Na4BiVO6 (C2/c)

The starting structure is that of Ag4CuTeO6 (C2/c), with Cu replaced by V, Te replaced by Bi, and Ag replaced by Na.

VASP relaxed the atoms and the lattice in PBE+U, with PBE PAW potentials (O, Na_pv, V_pv, Bi), a 520 eV cutoff, Gaussian smearing of 0.05 eV, U = 3.25 eV on V d and 3×3×4 k-points along the computed cell's own vectors. r2SCAN was run once at that geometry, with no U, from the same starting spins. The spins are collinear and spin–orbit coupling is left out, so no moment has an orbital part. An atom's moment is the part within a sphere round it, so the atoms' moments needn't add up to the cell's. In a test, such moments on V to Ni lay typically 0.2 to 0.4 μB from measured ordered moments. In a test, a search of spin orders like the one below ended with antiparallel spins for three in four known antiferromagnets, and with parallel ones for seven in eight ferromagnets.

Computing times, on virtual CPUs of a shared Intel Xeon server
Method | k-points | Work | Runs | Total CPU time
PBE+U (VASP) | 3×3×4 | 1 cell of 24 atoms, relaxed | 5 | 1.9 h
r2SCAN (VASP) | 3×3×4 | 1 cell of 24 atoms, fixed geometry | 1 | 60 min
A total includes any relaxation, mostly from another method's geometry, and further runs for band edges, spin states, other properties or references, whose cells and meshes can differ.

The PBE+U formation energy is against the pure elements, each relaxed by the same method but with no U on V. It includes the fitted corrections of Wang et al. (2021) that the Materials Project uses: −0.687 eV for each O and −1.700 eV for each V. In a test on known compounds, such values lay typically 0.05 eV per atom from measured enthalpies, and over 0.18 in one case of ten. It doesn't show whether the crystal is stable against other compounds.

The crystal is monoclinic (C2/c). Its 24-atom cell in extended XYZ format, in Å:
24
Lattice="5.6159 -4.9318 0.0541 5.6159 4.9318 0.0541 -0.9101 0 5.5104" pbc="T T T"
O 6.375 -1.018 3.641
O 6.83 1.018 0.886
O 9.322 0.752 4.998
O 3.947 1.018 1.978
O 3.491 -1.018 4.733
O 6.196 2.759 3.461
O 6.651 -2.759 0.706
O 3.67 2.759 4.913
O 0.545 0.752 3.376
O 9.777 -0.752 2.242
O 4.125 -2.759 2.158
O 1 -0.752 0.621
Na 5.388 -0.8 1.432
Na 1.939 0.74 5.444
Na 4.933 0.8 4.187
Na 2.394 -0.74 2.689
Na 7.927 0.74 2.93
Na 8.382 -0.74 0.175
Na 2.353 2.466 2.782
Na 2.808 -2.466 0.027
V 5.388 -4.109 1.432
V 4.933 4.109 4.187
Bi 5.388 2.447 1.432
Bi 4.933 -2.447 4.187

Spin moments in μB, in the same order of atoms:
PBE+U: 0.04 −0.04 0.02 −0.04 0.04 0.04 −0.04 0.04 0.02 −0.02 −0.04 −0.02 0.00 0.00 0.00 0.00 0.00 0.00 0.00 0.00 1.79 −1.79 −0.04 0.04
r2SCAN: 0.06 −0.06 0.03 −0.06 0.06 0.05 −0.05 0.05 0.03 −0.03 −0.05 −0.03 0.00 0.00 0.00 0.00 0.00 0.00 0.00 0.00 1.64 −1.64 −0.06 0.06

Net spin moment of the 24-atom cell: PBE+U gives 0.00 μB, r2SCAN gives 0.00 μB
Formation energy: PBE+U gives −1.942 eV/atom
Volume: PBE+U gives 12.74 Å³ per atom

In PBE+U the state given has antiparallel spins that cancel, and a gap at the computed k-points. Its spins started with sizes of 3 μB on V. The crystal was first relaxed from a start with parallel spins, and one other pattern of signs was then tried at that geometry. That lay 2 meV per atom of V below the first state, so it was relaxed in its turn and is the one given. The first had parallel spins, with a net moment of 4.00 μB for this cell. So small a difference leaves the true order open. The relaxation kept the symmetry of the atoms and their starting spins. Any distortions of under 0.02 Å were then averaged out.